Relaxed structures: Al6C3N2

In Al6C3N2, every Al atom was replaced by Sc, Fe, Ga or In. Each began in the structure of Al6C3N2, and the atoms and the lattice relaxed within its symmetry.

Al6C3N2 (R-3m), relaxed in HSE06:
{"group": "R-3m", "cell": {"a": 3.252, "c": 40.223}, "sites": [["Al", "6c", 0, 0, 0.0873], ["Al", "6c", 0, 0, 0.1894], ["Al", "6c", 0, 0, 0.3086], ["C", "3a", 0, 0, 0], ["C", "6c", 0, 0, 0.1349], ["N", "6c", 0, 0, 0.2637]]}

Sc6C3N2 (R-3m), relaxed in PBEsol:
{"group": "R-3m", "cell": {"a": 3.68, "c": 41.946}, "sites": [["C", "3a", 0, 0, 0], ["C", "6c", 0, 0, 0.1355], ["N", "6c", 0, 0, 0.259], ["Sc", "6c", 0, 0, 0.0852], ["Sc", "6c", 0, 0, 0.193], ["Sc", "6c", 0, 0, 0.3075]]}

Sc6C3N2 (R-3m), relaxed in HSE06:
{"group": "R-3m", "cell": {"a": 3.698, "c": 42.68}, "sites": [["C", "3a", 0, 0, 0], ["C", "6c", 0, 0, 0.1349], ["N", "6c", 0, 0, 0.2606], ["Sc", "6c", 0, 0, 0.0861], ["Sc", "6c", 0, 0, 0.1923], ["Sc", "6c", 0, 0, 0.3073]]}

Fe6C3N2 (R-3m), relaxed in PBEsol:
{"group": "R-3m", "cell": {"a": 3.176, "c": 33.573}, "sites": [["C", "3a", 0, 0, 0], ["C", "6c", 0, 0, 0.1382], ["Fe", "6c", 0, 0, 0.0819], ["Fe", "6c", 0, 0, 0.196], ["Fe", "6c", 0, 0, 0.3096], ["N", "6c", 0, 0, 0.2569]]}

Ga6C3N2 (R-3m), relaxed in PBEsol:
{"group": "R-3m", "cell": {"a": 3.306, "c": 42.054}, "sites": [["C", "3a", 0, 0, 0], ["C", "6c", 0, 0, 0.1333], ["Ga", "6c", 0, 0, 0.0861], ["Ga", "6c", 0, 0, 0.1915], ["Ga", "6c", 0, 0, 0.3091], ["N", "6c", 0, 0, 0.2642]]}

Ga6C3N2 (R-3m), relaxed in HSE06:
{"group": "R-3m", "cell": {"a": 3.31, "c": 42.085}, "sites": [["C", "3a", 0, 0, 0], ["C", "6c", 0, 0, 0.1331], ["Ga", "6c", 0, 0, 0.0861], ["Ga", "6c", 0, 0, 0.1917], ["Ga", "6c", 0, 0, 0.3091], ["N", "6c", 0, 0, 0.2646]]}

In6C3N2 (R-3m), relaxed in PBEsol:
{"group": "R-3m", "cell": {"a": 3.66, "c": 46.659}, "sites": [["C", "3a", 0, 0, 0], ["C", "6c", 0, 0, 0.1333], ["In", "6c", 0, 0, 0.0857], ["In", "6c", 0, 0, 0.1919], ["In", "6c", 0, 0, 0.3087], ["N", "6c", 0, 0, 0.2635]]}

In6C3N2 (R-3m), relaxed in HSE06:
{"group": "R-3m", "cell": {"a": 3.663, "c": 46.753}, "sites": [["C", "3a", 0, 0, 0], ["C", "6c", 0, 0, 0.133], ["In", "6c", 0, 0, 0.0858], ["In", "6c", 0, 0, 0.1922], ["In", "6c", 0, 0, 0.3087], ["N", "6c", 0, 0, 0.264]]}

Fe6C3N2 (R-3m), held on the lattice of Al6C3N2, spin-polarized, relaxed in r2SCAN:
{"group": "R-3m", "cell": {"a": 3.256, "c": 40.252}, "sites": [["C", "3a", 0, 0, 0], ["C", "6c", 0, 0, 0.1389], ["Fe", "6c", 0, 0, 0.0866], ["Fe", "6c", 0, 0, 0.1871], ["Fe", "6c", 0, 0, 0.3127], ["N", "6c", 0, 0, 0.2637]]}

Fe6C3N2 (R-3m), held on the lattice of Al6C3N2, spin-polarized, relaxed in PBEsol (doubtful):
{"group": "R-3m", "cell": {"a": 3.259, "c": 40.278}, "sites": [["C", "3a", 0, 0, 0], ["C", "6c", 0, 0, 0.1373], ["Fe", "6c", 0, 0, 0.0881], ["Fe", "6c", 0, 0, 0.188], ["Fe", "6c", 0, 0, 0.3109], ["N", "6c", 0, 0, 0.2608]]}

Fe6C3N2 (R-3m), held on the lattice of Al6C3N2, spin-polarized, relaxed in HSE06:
{"group": "R-3m", "cell": {"a": 3.252, "c": 40.221}, "sites": [["C", "3a", 0, 0, 0], ["C", "6c", 0, 0, 0.1396], ["Fe", "6c", 0, 0, 0.0873], ["Fe", "6c", 0, 0, 0.1873], ["Fe", "6c", 0, 0, 0.3125], ["N", "6c", 0, 0, 0.2642]]}
